Relaxed structures: MnAlGe

The amount of Ni in MnAlGe was varied, by putting it in place of one Ge atom in cells of 24 and 12 atoms. In each cell the atoms and the lattice relaxed.

Ni substituting for Ge in MnAlGe (P4/nmm), 12.5% Ni, spin-polarized, relaxed in PBEsol:
{"group": "I4mm", "cell": {"a": 7.596, "c": 11.812}, "sites": [["Al", "2a", 0, 0, 0.1663], ["Al", "2a", 0, 0, 0.6454], ["Al", "4b", 0, 0.5, 0.149], ["Al", "8c", 0.228, 0.228, 0.3481], ["Ge", "2a", 0, 0, 0.8566], ["Ge", "4b", 0, 0.5, 0.3644], ["Ge", "8c", 0.2482, 0.2482, 0.1358], ["Mn", "8d", 0, 0.2453, 0.9964], ["Mn", "8d", 0, 0.2537, 0.5034], ["Ni", "2a", 0, 0, 0.3703]]}

Ni substituting for Ge in MnAlGe (P4/nmm), 12.5% Ni, spin-polarized, relaxed in r2SCAN:
{"group": "I4mm", "cell": {"a": 7.64, "c": 11.996}, "sites": [["Al", "2a", 0, 0, 0.1688], ["Al", "2a", 0, 0, 0.6468], ["Al", "4b", 0, 0.5, 0.1506], ["Al", "8c", 0.2287, 0.2287, 0.3465], ["Ge", "2a", 0, 0, 0.8555], ["Ge", "4b", 0, 0.5, 0.36], ["Ge", "8c", 0.2481, 0.2481, 0.1387], ["Mn", "8d", 0, 0.2472, 0.997], ["Mn", "8d", 0, 0.2562, 0.5017], ["Ni", "2a", 0, 0, 0.3721]]}

Ni substituting for Ge in MnAlGe (P4/nmm), 25% Ni, spin-polarized, relaxed in PBEsol:
12
Lattice="-3.7727 3.7727 0 -3.7727 -3.7727 0 3.7727 0 5.8969" pbc="T T T"
Ge -3.773 -1.886 1.59
Ge -3.773 1.886 1.59
Al -1.886 0 1.689
Al -5.659 0 1.96
Al 0 -1.886 4.102
Al 0 1.886 4.102
Ge -1.886 0 4.24
Ni 1.886 0 4.374
Mn -1.886 -1.839 5.882
Mn -3.726 0 5.882
Mn -0.047 0 5.882
Mn -1.886 1.839 5.882

Ni substituting for Ge in MnAlGe (P4/nmm), 25% Ni, spin-polarized, relaxed in r2SCAN (doubtful):
12
Lattice="-3.788 3.788 0 -3.788 -3.788 0 3.788 0 6.036" pbc="T T T"
Ge -3.788 -1.894 1.667
Ge -3.788 1.894 1.667
Al -1.894 0 1.787
Al -5.682 0 1.995
Al 0 -1.894 4.181
Al 0 1.894 4.181
Ge -1.894 0 4.327
Ni 1.894 0 4.401
Mn -1.894 -1.877 6.02
Mn -3.771 0 6.02
Mn -0.017 0 6.02
Mn -1.894 1.877 6.02
